Computed properties of Hg3STe2 (Imm2)

Hg3STe2 was modelled from Cd3STe2 (Imm2; itself made from CdTe by substitution) by replacing Cd by Hg.

How was it computed?
r2SCAN: meta-GGA DFT (our DFT code), gave the structure
PBEsol: plane-wave DFT (our DFT code), relaxed for itself
PET-OMAD-S: machine-learned potential, relaxed for itself

Computing times, on virtual CPUs of a shared AMD EPYC server
Method | k-points | One run
r2SCAN (our DFT code) | 6×6×6 | 76 s on 1 CPU
r2SCAN (VASP) | 6×6×6 | not given
PBEsol (our DFT code) | 6×6×6 | 46 s on 1 CPU
r2SCAN+rVV10 (our DFT code) | 6×6×6 | 69 s on 1 CPU
HSE06 (VASP) | 4×4×4 | not given
PET-OMAD-S | n/a | under 1 s on 1 CPU
One run is the wall time to compute the 6-atom cell from scratch, at fixed geometry with those k-points, plus any analysis of its bands, orbitals and charges, which differs between methods.

The formation energy's elemental references include the S8 molecule.

Where are the atoms?
data_Hg3STe2
_symmetry_space_group_name_H-M 'Imm2'
_symmetry_Int_Tables_number 44
_cell_length_a 4.508
_cell_length_b 13.543
_cell_length_c 6.308
_cell_angle_alpha 90
_cell_angle_beta 90
_cell_angle_gamma 90
loop_
_atom_site_label
_atom_site_fract_x
_atom_site_fract_y
_atom_site_fract_z
S1 0 0 0.256
Hg1 0 0.1516 0.0135
Hg2 0.5 0 0.4752
Te1 0 0.3336 0.2459

What does the calculation predict?
Formation energy (eV/atom): r2SCAN gives −0.192, PBEsol gives −0.150, PET-OMAD-S gives −0.140
Volume per atom (Å³): r2SCAN gives 32.09, PBEsol gives 31.18, PET-OMAD-S gives 31.27
Bulk modulus (GPa): PBEsol gives 46, PET-OMAD-S gives 45
Shear modulus (GPa): PBEsol gives 14, PET-OMAD-S gives 13
Debye temperature from elasticity (K): PBEsol gives 144, PET-OMAD-S gives 136

It has no band gap in r2SCAN. BEEF-vdW in the program VASP disagrees on the volume per atom, giving 34.58 Å³.

What is known of its stability?
At 0 K, r2SCAN finds no imaginary vibration at the zone centre.